Sn4GaS8 (F-43m)

Sn4GaS8 was modelled from Ti4GaS8 (F-43m) by replacing Ti by Sn.

The geometry is from r2SCAN (our DFT code, 500 eV cutoff) under symmetry constraints. Values from the hybrid HSE06 (our DFT code) and PBEsol (our DFT code) follow a separate relaxation.

Computing times, on virtual CPUs of a shared AMD EPYC server
Method | k-points | One run
r2SCAN (our DFT code) | 5×5×5 | 40 s on 1 CPU
PBEsol (our DFT code) | 5×5×5 | 32 s on 1 CPU
LAK (VASP) | 5×5×5 | not given
MS0 (VASP) | 5×5×5 | not given
HSE06 (our DFT code) | 5×5×5 | 61 s on 6 CPUs
One run is the wall time to compute the 13-atom cell from scratch, at fixed geometry with those k-points, plus any analysis of its bands, orbitals and charges, which differs between methods.

The formation energy's elemental references include the S8 molecule. HSE06 tends to make a metal's bands too wide and its moments too large, so a GGA is often nearer to measurement. The density of states is a broadened average over interpolated bands, and can be 20% or more from the value at the Fermi level itself.

data_Sn4GaS8
_symmetry_space_group_name_H-M 'F-43m'
_symmetry_Int_Tables_number 216
_cell_length_a 10.716
_cell_length_b 10.716
_cell_length_c 10.716
_cell_angle_alpha 90
_cell_angle_beta 90
_cell_angle_gamma 90
loop_
_atom_site_label
_atom_site_fract_x
_atom_site_fract_y
_atom_site_fract_z
S1 0.1251 0.1251 0.1251
S2 0.1234 0.1234 0.6234
Sn1 0.1184 0.1184 0.3816
Ga1 0 0 0

Formation energy (eV/atom): r2SCAN gives −0.445, HSE06 gives −0.339, PBEsol gives −0.411
Volume per atom (Å³): r2SCAN gives 23.67, HSE06 gives 23.62, PBEsol gives 23.13
Bulk modulus (GPa): r2SCAN gives 48, HSE06 gives 47, PBEsol gives 47
Density of states within 0.4 eV of E_F (states/eV per atom): r2SCAN gives 0.47, HSE06 gives 0.44, PBEsol gives 0.45
Shear modulus (GPa): r2SCAN gives 14, HSE06 gives 9, PBEsol gives 12
Debye temperature from elasticity (K): r2SCAN gives 211, HSE06 gives 171, PBEsol gives 194

It has no band gap in r2SCAN, and the states at the Fermi level are mainly S p and Sn s. It has none in HSE06 either.

At 0 K, PBEsol finds no imaginary vibration at the zone centre.